Relaxed structures: PbPo

One point defect at a time was put into PbPo: Pb vacancy; Po-on-Pb antisite; Pb-on-Po antisite. The perfect cell has 32 atoms. In each cell the atoms and the lattice relaxed.

PbPo (Fm-3m), relaxed in LDA (VASP):
{"group": "Fm-3m", "cell": {"a": 6.525}, "sites": [["Pb", "4a", 0, 0, 0], ["Po", "4b", 0, 0, 0.5]]}

A neutral Pb vacancy in PbPo (Fm-3m), 32-atom cell, relaxed in r2SCAN (our DFT code):
{"group": "Im-3m", "cell": {"a": 13.251}, "sites": [["Pb", "6b", 0, 0, 0.5], ["Pb", "24h", 0, 0.2479, 0.2479], ["Po", "8c", 0.25, 0.25, 0.25], ["Po", "12d", 0, 0.25, 0.5], ["Po", "12e", 0, 0, 0.2488]]}

A neutral Pb vacancy in PbPo (Fm-3m), 32-atom cell, relaxed in PBEsol (our DFT code):
{"group": "Im-3m", "cell": {"a": 13.067}, "sites": [["Pb", "6b", 0, 0, 0.5], ["Pb", "24h", 0, 0.2481, 0.2481], ["Po", "8c", 0.25, 0.25, 0.25], ["Po", "12d", 0, 0.25, 0.5], ["Po", "12e", 0, 0, 0.2476]]}

A neutral Pb vacancy in PbPo (Fm-3m), 32-atom cell, relaxed in LDA (VASP):
{"group": "Im-3m", "cell": {"a": 12.961}, "sites": [["Pb", "6b", 0, 0, 0.5], ["Pb", "24h", 0, 0.248, 0.248], ["Po", "8c", 0.25, 0.25, 0.25], ["Po", "12d", 0, 0.25, 0.5], ["Po", "12e", 0, 0, 0.2474]]}

A neutral Po-on-Pb antisite in PbPo (Fm-3m), 32-atom cell, spin-polarized, relaxed in r2SCAN (our DFT code):
{"group": "Im-3m", "cell": {"a": 13.33}, "sites": [["Pb", "6b", 0, 0, 0.5], ["Pb", "24h", 0, 0.2507, 0.2507], ["Po", "2a", 0, 0, 0], ["Po", "8c", 0.25, 0.25, 0.25], ["Po", "12d", 0, 0.25, 0.5], ["Po", "12e", 0, 0, 0.2513]]}

A neutral Po-on-Pb antisite in PbPo (Fm-3m), 32-atom cell, spin-polarized, relaxed in PBEsol (our DFT code):
{"group": "Im-3m", "cell": {"a": 13.131}, "sites": [["Pb", "6b", 0, 0, 0.5], ["Pb", "24h", 0, 0.2507, 0.2507], ["Po", "2a", 0, 0, 0], ["Po", "8c", 0.25, 0.25, 0.25], ["Po", "12d", 0, 0.25, 0.5], ["Po", "12e", 0, 0, 0.2502]]}

A neutral Po-on-Pb antisite in PbPo (Fm-3m), 32-atom cell, spin-polarized, relaxed in LDA (VASP):
{"group": "Im-3m", "cell": {"a": 13.044}, "sites": [["Pb", "6b", 0, 0, 0.5], ["Pb", "24h", 0, 0.2507, 0.2507], ["Po", "2a", 0, 0, 0], ["Po", "8c", 0.25, 0.25, 0.25], ["Po", "12d", 0, 0.25, 0.5], ["Po", "12e", 0, 0, 0.2506]]}

A neutral Pb-on-Po antisite in PbPo (Fm-3m), 32-atom cell, relaxed in LDA (VASP):
{"group": "Im-3m", "cell": {"a": 13.013}, "sites": [["Pb", "2a", 0, 0, 0], ["Pb", "8c", 0.25, 0.25, 0.25], ["Pb", "12d", 0, 0.25, 0.5], ["Pb", "12e", 0, 0, 0.2494], ["Po", "6b", 0, 0, 0.5], ["Po", "24h", 0, 0.2504, 0.2504]]}
